Orthorhombic Nb5Ge from first principles

The starting structure is a calculated one from the Alexandria database (agm001192503).

How was it computed?
We optimised the atoms and lattice with plane-wave r2SCAN in our DFT code, keeping the symmetry. For comparison we relaxed it with PBEsol (our DFT code).

Computing times, on virtual CPUs of a shared AMD EPYC server
Method | k-points | One run
r2SCAN (our DFT code) | 9×9×11 | 48 s on 1 CPU
PBEsol (our DFT code) | 9×9×11 | 47 s on 1 CPU
SCAN+rVV10 (VASP) | 9×9×11 | not given
TPSS (VASP) | 9×9×11 | not given
HSE06 (our DFT code) | 7×7×9 | 44 s on 6 CPUs
One run is the wall time to compute the 6-atom cell from scratch, at fixed geometry with those k-points, plus any analysis of its bands, orbitals and charges, which differs between methods.

The plasma energy is the unscreened one, from the bands' slopes on the Fermi surface, which was sampled on a fine grid of its own, and not on the k-mesh. It is not the plasmon's energy, which is shifted by transitions between bands. Among metals that have been measured, Drude fits to optical data mostly come within 10% of such values for simple and noble metals. They are up to about 40% lower for transition metals and their compounds, and lower still for strongly correlated ones. The mean over directions is a root mean square. The resistivity is only the part that phonons cause in a perfect, ordered crystal, by the Boltzmann equation with harmonic phonons and no thermal expansion. In tests, half of 74 compounds measured 1.1 to 2 times r2SCAN's value, or 1.2 to 2.1 times PBEsol's, in part from their defects. A quarter measured more, carbides often several times as much, and a few about a third less than was computed. The mean over directions is the inverse of the mean conductivity, and is near a polycrystal's value.

Where are the atoms?
{"space_group": "Cmmm (No. 65)", "abc_angstrom": [4.428, 13.625, 3.474], "angles": [90, 90, 90], "sites": [["Ge", "2c", 0, 0.5, 0.5], ["Nb", "2a", 0, 0, 0], ["Nb", "4i", 0, 0.3332, 0], ["Nb", "4j", 0, 0.1599, 0.5]]}

What does the calculation predict?
Method | Formation energy (eV/atom) | Volume per atom (Å³) | Resistivity from phonons at 300 K (mean over directions), in μΩ cm | Drude plasma energy (mean over directions), in eV
r2SCAN | −0.193 | 17.47 | 46.7 | 3.71
PBEsol | −0.185 | 17.01 | 44.9 | 4.05

It has no band gap in r2SCAN, and the states at the Fermi level are mainly Nb d. It has none in HSE06 either.

What is known of its stability?
At 0 K, r2SCAN finds no imaginary vibration in a supercell of 216 atoms.